Relaxed structures: PtAl2

A uniaxial stress strained PtAl2 along [111]. Positive strain is tensile. The atoms and the rest of the lattice relaxed, so that the only stress is the imposed one.

PtAl2 (Fm-3m), relaxed in BEEF-vdW (VASP):
{"group": "Fm-3m", "cell": {"a": 5.959}, "sites": [["Al", "8c", 0.25, 0.25, 0.25], ["Pt", "4a", 0, 0, 0]]}

PtAl2 (Fm-3m), relaxed in LAK (VASP):
{"group": "Fm-3m", "cell": {"a": 5.923}, "sites": [["Al", "8c", 0.25, 0.25, 0.25], ["Pt", "4a", 0, 0, 0]]}

PtAl2 (Fm-3m), relaxed in LDA (SIESTA):
{"group": "Fm-3m", "cell": {"a": 5.885}, "sites": [["Al", "8c", 0.25, 0.25, 0.25], ["Pt", "4a", 0, 0, 0]]}

PtAl2 (Fm-3m), -1% uniaxial strain along [111], relaxed in r2SCAN (VASP):
{"group": "R-3m", "cell": {"a": 4.187, "c": 10.119}, "sites": [["Al", "6c", 0, 0, 0.2513], ["Pt", "3a", 0, 0, 0]]}

PtAl2 (Fm-3m), -1% uniaxial strain along [111], relaxed in PBEsol (VASP):
{"group": "R-3m", "cell": {"a": 4.183, "c": 10.11}, "sites": [["Al", "6c", 0, 0, 0.2513], ["Pt", "3a", 0, 0, 0]]}

PtAl2 (Fm-3m), -1% uniaxial strain along [111], relaxed in BEEF-vdW (VASP):
{"group": "R-3m", "cell": {"a": 4.228, "c": 10.218}, "sites": [["Al", "6c", 0, 0, 0.2514], ["Pt", "3a", 0, 0, 0]]}

PtAl2 (Fm-3m), -1% uniaxial strain along [111], relaxed in LAK (VASP):
{"group": "R-3m", "cell": {"a": 4.201, "c": 10.156}, "sites": [["Al", "6c", 0, 0, 0.2512], ["Pt", "3a", 0, 0, 0]]}

PtAl2 (Fm-3m), -1% uniaxial strain along [111], relaxed in HSE06 (VASP):
{"group": "R-3m", "cell": {"a": 4.191, "c": 10.122}, "sites": [["Al", "6c", 0, 0, 0.2517], ["Pt", "3a", 0, 0, 0]]}

PtAl2 (Fm-3m), -1% uniaxial strain along [111], relaxed in LDA (SIESTA):
{"group": "R-3m", "cell": {"a": 4.175, "c": 10.091}, "sites": [["Al", "6c", 0, 0, 0.2513], ["Pt", "3a", 0, 0, 0]]}

PtAl2 (Fm-3m), +1% uniaxial strain along [111], relaxed in r2SCAN (VASP):
{"group": "R-3m", "cell": {"a": 4.159, "c": 10.323}, "sites": [["Al", "6c", 0, 0, 0.2488], ["Pt", "3a", 0, 0, 0]]}

PtAl2 (Fm-3m), +1% uniaxial strain along [111], relaxed in PBEsol (VASP):
{"group": "R-3m", "cell": {"a": 4.156, "c": 10.314}, "sites": [["Al", "6c", 0, 0, 0.2488], ["Pt", "3a", 0, 0, 0]]}

PtAl2 (Fm-3m), +1% uniaxial strain along [111], relaxed in BEEF-vdW (VASP):
{"group": "R-3m", "cell": {"a": 4.2, "c": 10.425}, "sites": [["Al", "6c", 0, 0, 0.2487], ["Pt", "3a", 0, 0, 0]]}

PtAl2 (Fm-3m), +1% uniaxial strain along [111], relaxed in LAK (VASP):
{"group": "R-3m", "cell": {"a": 4.175, "c": 10.361}, "sites": [["Al", "6c", 0, 0, 0.2488], ["Pt", "3a", 0, 0, 0]]}

PtAl2 (Fm-3m), +1% uniaxial strain along [111], relaxed in HSE06 (VASP):
{"group": "R-3m", "cell": {"a": 4.16, "c": 10.326}, "sites": [["Al", "6c", 0, 0, 0.2487], ["Pt", "3a", 0, 0, 0]]}

PtAl2 (Fm-3m), +1% uniaxial strain along [111], relaxed in LDA (SIESTA):
{"group": "R-3m", "cell": {"a": 4.148, "c": 10.295}, "sites": [["Al", "6c", 0, 0, 0.2488], ["Pt", "3a", 0, 0, 0]]}

PtAl2 (Fm-3m), +2% uniaxial strain along [111], relaxed in r2SCAN (VASP):
{"group": "R-3m", "cell": {"a": 4.145, "c": 10.425}, "sites": [["Al", "6c", 0, 0, 0.2476], ["Pt", "3a", 0, 0, 0]]}

PtAl2 (Fm-3m), +2% uniaxial strain along [111], relaxed in PBEsol (VASP):
{"group": "R-3m", "cell": {"a": 4.142, "c": 10.417}, "sites": [["Al", "6c", 0, 0, 0.2476], ["Pt", "3a", 0, 0, 0]]}

PtAl2 (Fm-3m), +2% uniaxial strain along [111], relaxed in BEEF-vdW (VASP):
{"group": "R-3m", "cell": {"a": 4.186, "c": 10.528}, "sites": [["Al", "6c", 0, 0, 0.2475], ["Pt", "3a", 0, 0, 0]]}

PtAl2 (Fm-3m), +2% uniaxial strain along [111], relaxed in LAK (VASP):
{"group": "R-3m", "cell": {"a": 4.162, "c": 10.463}, "sites": [["Al", "6c", 0, 0, 0.2478], ["Pt", "3a", 0, 0, 0]]}

PtAl2 (Fm-3m), +2% uniaxial strain along [111], relaxed in HSE06 (VASP):
{"group": "R-3m", "cell": {"a": 4.145, "c": 10.428}, "sites": [["Al", "6c", 0, 0, 0.2471], ["Pt", "3a", 0, 0, 0]]}

PtAl2 (Fm-3m), +2% uniaxial strain along [111], relaxed in LDA (SIESTA):
{"group": "R-3m", "cell": {"a": 4.134, "c": 10.397}, "sites": [["Al", "6c", 0, 0, 0.2476], ["Pt", "3a", 0, 0, 0]]}

PtAl2 (Fm-3m), +2% uniaxial strain along [111], other dimensions held, relaxed in r2SCAN (VASP):
{"group": "R-3m", "cell": {"a": 4.173, "c": 10.425}, "sites": [["Al", "6c", 0, 0, 0.2482], ["Pt", "3a", 0, 0, 0]]}

PtAl2 (Fm-3m), +2% uniaxial strain along [111], other dimensions held, relaxed in PBEsol (VASP):
{"group": "R-3m", "cell": {"a": 4.169, "c": 10.417}, "sites": [["Al", "6c", 0, 0, 0.2482], ["Pt", "3a", 0, 0, 0]]}

PtAl2 (Fm-3m), +2% uniaxial strain along [111], other dimensions held, relaxed in BEEF-vdW (VASP):
{"group": "R-3m", "cell": {"a": 4.214, "c": 10.528}, "sites": [["Al", "6c", 0, 0, 0.2481], ["Pt", "3a", 0, 0, 0]]}

PtAl2 (Fm-3m), +2% uniaxial strain along [111], other dimensions held, relaxed in LAK (VASP):
{"group": "R-3m", "cell": {"a": 4.188, "c": 10.463}, "sites": [["Al", "6c", 0, 0, 0.2483], ["Pt", "3a", 0, 0, 0]]}

PtAl2 (Fm-3m), +2% uniaxial strain along [111], other dimensions held, relaxed in HSE06 (VASP):
{"group": "R-3m", "cell": {"a": 4.174, "c": 10.428}, "sites": [["Al", "6c", 0, 0, 0.2481], ["Pt", "3a", 0, 0, 0]]}

PtAl2 (Fm-3m), +2% uniaxial strain along [111], other dimensions held, relaxed in LDA (SIESTA):
{"group": "R-3m", "cell": {"a": 4.161, "c": 10.397}, "sites": [["Al", "6c", 0, 0, 0.2482], ["Pt", "3a", 0, 0, 0]]}
